Tetragonal LaYV2O8 from first principles

This crystal was built from YVO4 (I41/a) by replacing 50% of the Y by La in an ordered pattern.

Structure relaxed by HSE06 in our DFT code. Also run on that structure: rSCAN (GPAW). Relaxed separately: r2SCAN (our DFT code) and the machine-learned potential PET-OMAD-S.

Computing times, on virtual CPUs of a shared AMD EPYC server
Method | k-points | One run
HSE06 (our DFT code) | 6×6×6 | 90 s on 4 CPUs
r2SCAN (our DFT code) | 6×6×6 | 75 s on 1 CPU
rSCAN (GPAW) | 6×6×6 | not given
r2SCAN0 (our DFT code) | 3×3×3 | 84 s on 1 CPU
PET-OMAD-S | n/a | under 1 s on 1 CPU
One run is the wall time to compute the 12-atom cell from scratch, at fixed geometry with those k-points, plus any analysis of its bands, orbitals and charges, which differs between methods. Semilocal runs correct the energies, forces and stresses of r2SCAN0 (our DFT code) for a coarse k-mesh, and a single run's time leaves them out.

The crystal is tetragonal (I-4). Its primitive cell in POSCAR format:
LaYV2O8
1.0
0 -5.1013 0
-5.1013 0 0
2.5506 -2.5506 -5.7919
O V La Y
8 2 1 1
Direct
0.1752 0.4317 0.1501
0.5811 0.2945 0.3383
0.0438 0.5811 0.6617
0.7185 0.1752 0.8499
0.6747 0.7185 0.1501
0.0806 0.0438 0.3383
0.2945 0.0806 0.6617
0.4317 0.6747 0.8499
0.25 0.25 0.5
0.5 0.5 0
0.75 0.75 0.5
0 0 0

La has 8 O at 2.48 to 2.50 Å; Y has 8 O at 2.39 to 2.42 Å; V has 4 O at 1.71 Å.

At 0 K, HSE06 finds no imaginary vibration at the zone centre. Its HSE06 energy of mixing from YVO4 and LaVO4 in the I41/a structure is +13 meV/atom.

Property | Method and value
Band gap (eV) | HSE06 gives 4.53, r2SCAN gives 3.23, rSCAN gives 3.31
Formation energy (eV/atom) | HSE06 gives −3.111, r2SCAN gives −3.261
Volume per atom (Å³) | HSE06 gives 12.56, r2SCAN gives 12.62, PET-OMAD-S gives 12.52
Bulk modulus (GPa) | PET-OMAD-S gives 130
Harmonic-mean electron mass (m_e) | r2SCAN gives 2.111
Harmonic-mean hole mass (m_e) | r2SCAN gives 2.30

In HSE06 the gap is indirect.